TiWCo2 (P4/mmm)

This crystal was derived from TiWRu2 (Pmmm; itself made from TaRu by substitution) by replacing Ru by Co.

Method
VASP relaxed the cell in PBEsol, with PBE PAW potentials (Ti_sv, Co, W_sv), a 500 eV cutoff, Gaussian smearing of 0.1 eV. A copy was also relaxed with the machine-learned potential MACE-MPA-0.

Computing times, on virtual CPUs of a shared server
Method | k-points | One run
PBEsol (VASP) | 13×13×6 | 55 s on 1 CPU
MACE-MPA-0 | n/a | under 1 s on 1 CPU
One run is the wall time to compute the 4-atom cell from scratch, at fixed geometry with those k-points, plus any analysis of its bands, orbitals and charges, which differs between methods.

The density of states is a broadened average over interpolated bands, and can be 20% or more from the value at the Fermi level itself. The properties listed below are for a state with no moment on Co. The Fermi velocity is from interpolated bands, which at times puts it 10 to 20% too low.

Properties
Property | PBEsol | MACE-MPA-0
Formation energy (eV/atom) | −0.149 | −0.126
Volume per atom (Å³) | 12.59 | 13.03
Bulk modulus (GPa) | n/a | 221
Density of states at E_F (states/eV per atom) | 1.00 | n/a
Mean Fermi velocity (10⁵ m/s) | 3.0 | n/a

It has no band gap in PBEsol, and the states at the Fermi level are mainly Co d and Ti d.

Stability
At 0 K, MACE-MPA-0 finds no imaginary vibration in a supercell of 64 atoms.

Structure
data_TiWCo2
_symmetry_space_group_name_H-M 'P4/mmm'
_symmetry_Int_Tables_number 123
_cell_length_a 2.7
_cell_length_b 2.7
_cell_length_c 6.909
_cell_angle_alpha 90
_cell_angle_beta 90
_cell_angle_gamma 90
loop_
_atom_site_label
_atom_site_fract_x
_atom_site_fract_y
_atom_site_fract_z
Ti1 0.5 0.5 0.5
Co1 0 0 0.2558
W1 0.5 0.5 0